LiAg2NbSe4 (P-42m)

The starting structure is a calculated one, made by putting other elements into a structure from the Materials Project or the Crystallography Open Database and relaxing it with the learned potential PET-OMat.

We optimised the atoms and lattice with plane-wave HSE06 in our DFT code, keeping the symmetry. For comparison we relaxed it with r2SCAN (our DFT code) and the machine-learned potential PET-OMat-S.

Computing times, on virtual CPUs of a shared Intel Xeon server
Method | k-points | One run
HSE06 (our DFT code) | 3×3×3 | 2.4 min on 1 CPU
r2SCAN (our DFT code) | 4×4×4 | 87 s on 1 CPU
LAK (VASP) | 4×4×4 | not given
PBE0 (our DFT code) | 3×3×3 | 2.4 min on 1 CPU
PET-OMat-S | n/a | under 1 s on 1 CPU
One run is the wall time to compute the 8-atom cell from scratch, at fixed geometry with those k-points, plus any analysis of its bands, orbitals and charges, which differs between methods. Semilocal runs correct the energies, forces and stresses of HSE06 (our DFT code) and PBE0 (our DFT code) for a coarse k-mesh, and a single run's time leaves them out.

The HSE06 k-mesh is coarse, which can put its gap about 0.05 eV off.

The crystal is tetragonal (P-42m). Its primitive cell in JSON:
{"lattice_angstrom": [[6.1886, 0.0, 0.0], [0.0, 6.1886, 0.0], [0.0, 0.0, 6.4044]], "species": ["Li", "Se", "Se", "Se", "Se", "Nb", "Ag", "Ag"], "fractional": [[0.0, 0.0, 0.0], [0.2205, 0.2205, 0.2687], [0.2205, 0.7795, 0.7313], [0.7795, 0.7795, 0.2687], [0.7795, 0.2205, 0.7313], [0.0, 0.0, 0.5], [0.5, 0.0, 0.5], [0.0, 0.5, 0.5]]}

Property | Method and value
Band gap (eV) | HSE06 gives 2.02, r2SCAN gives 1.40
Formation energy (eV/atom) | HSE06 gives −0.758, r2SCAN gives −0.731, PET-OMat-S gives −0.647
Volume per atom (Å³) | HSE06 gives 30.66, r2SCAN gives 29.87, PET-OMat-S gives 30.48
Bulk modulus (GPa) | PET-OMat-S gives 15

In HSE06 the gap is indirect. LDA in the program VASP disagrees on the volume per atom, giving 26.81 Å³. PBE0 typically makes a semiconductor's gap 0.5 eV too wide. The hybrid PBE0 in our DFT code disagrees on the band gap, giving 2.74 eV.

At 0 K, HSE06 finds no imaginary vibration at the zone centre.